Relaxed structures: Hf2Ru

In Hf2Ru, every Ru atom was replaced by Cu or Ir. Each began in the structure of Hf2Ru, and the atoms and the lattice relaxed within its symmetry.

Hf2Ru (P4/mmm), relaxed in PBEsol (our DFT code):
{"group": "P4/mmm", "cell": {"a": 3.21, "c": 10.523}, "sites": [["Hf", "1a", 0, 0, 0], ["Hf", "1d", 0.5, 0.5, 0.5], ["Hf", "2g", 0, 0, 0.3042], ["Ru", "2h", 0.5, 0.5, 0.152]]}

Hf2Ru (P4/mmm), relaxed in MS0 (VASP):
{"group": "P4/mmm", "cell": {"a": 3.208, "c": 10.563}, "sites": [["Hf", "1a", 0, 0, 0], ["Hf", "1d", 0.5, 0.5, 0.5], ["Hf", "2g", 0, 0, 0.3041], ["Ru", "2h", 0.5, 0.5, 0.1516]]}

Hf2Cu (P4/mmm), relaxed in PBEsol (our DFT code):
{"group": "P4/mmm", "cell": {"a": 3.133, "c": 11.005}, "sites": [["Cu", "2h", 0.5, 0.5, 0.1505], ["Hf", "1a", 0, 0, 0], ["Hf", "1d", 0.5, 0.5, 0.5], ["Hf", "2g", 0, 0, 0.3062]]}

Hf2Cu (P4/mmm), relaxed in r2SCAN (our DFT code):
{"group": "P4/mmm", "cell": {"a": 3.167, "c": 11.071}, "sites": [["Cu", "2h", 0.5, 0.5, 0.147], ["Hf", "1a", 0, 0, 0], ["Hf", "1d", 0.5, 0.5, 0.5], ["Hf", "2g", 0, 0, 0.3047]]}

Hf2Ir (P4/mmm), relaxed in r2SCAN (our DFT code):
{"group": "P4/mmm", "cell": {"a": 3.3, "c": 10.392}, "sites": [["Hf", "1a", 0, 0, 0], ["Hf", "1d", 0.5, 0.5, 0.5], ["Hf", "2g", 0, 0, 0.3063], ["Ir", "2h", 0.5, 0.5, 0.1501]]}

Hf2Ir (P4/mmm), relaxed in MS0 (VASP):
{"group": "P4/mmm", "cell": {"a": 3.274, "c": 10.269}, "sites": [["Hf", "1a", 0, 0, 0], ["Hf", "1d", 0.5, 0.5, 0.5], ["Hf", "2g", 0, 0, 0.3058], ["Ir", "2h", 0.5, 0.5, 0.1506]]}
